Relaxed structures: Ag3O4

Films of Ag3O4 with (010) faces were cut to different thicknesses. Each has the bulk's composition, and bare surfaces. The in-plane lattice was held at the bulk's, and all atoms relaxed.

The (010) surface of Ag3O4 (P21/c), 4.6 Å film, relaxed in PBEsol (VASP):
7
Lattice="5.6201 -0.0003 0 -0.9073 3.4956 0 0 0 16.5163" pbc="T T F"
O 3.617 1.949 6.735
Ag 5.21 0.845 7.111
O 1.414 0.103 7.504
Ag 2.356 1.748 8.258
O 3.299 3.392 9.012
Ag -0.497 2.65 9.406
O 1.095 1.547 9.781

The (010) surface of Ag3O4 (P21/c), 9.2 Å film, relaxed in PBEsol (VASP):
14
Lattice="5.6201 -0.0003 0 -0.9073 3.4956 0 0 0 21.1017" pbc="T T F"
O 3.442 1.784 6.638
Ag 5.117 0.824 7.066
O 1.266 0.061 7.844
Ag 2.39 1.732 8.308
O 3.396 3.337 8.929
Ag -0.443 2.699 9.568
O 1.327 1.797 10.026
O 4.137 1.797 11.076
Ag 2.367 2.699 11.534
O 0.586 3.337 12.172
Ag -0.42 1.732 12.794
O 4.076 0.061 13.257
Ag 2.307 0.824 14.036
O 0.632 1.784 14.464

The (010) surface of Ag3O4 (P21/c), 13.8 Å film, relaxed in PBEsol (VASP):
21
Lattice="5.6201 -0.0003 0 -0.9073 3.4956 0 0 0 25.687" pbc="T T F"
O 3.424 1.883 6.651
Ag 5.09 0.894 7.064
O 1.246 0.134 7.84
Ag 2.367 1.806 8.318
O 3.37 3.409 8.957
Ag -0.456 2.772 9.56
O 1.296 1.866 10.038
O 4.173 1.902 11.094
Ag 2.357 2.757 11.535
O 0.641 3.409 12.448
Ag -0.454 1.748 12.843
O 4.072 0.086 13.239
Ag 2.356 0.738 14.152
O 0.54 1.593 14.593
O 3.417 1.63 15.649
Ag 5.169 0.723 16.127
O 1.343 0.086 16.73
Ag 2.346 1.689 17.369
O 3.467 3.362 17.847
Ag -0.378 2.602 18.623
O 1.289 1.612 19.036
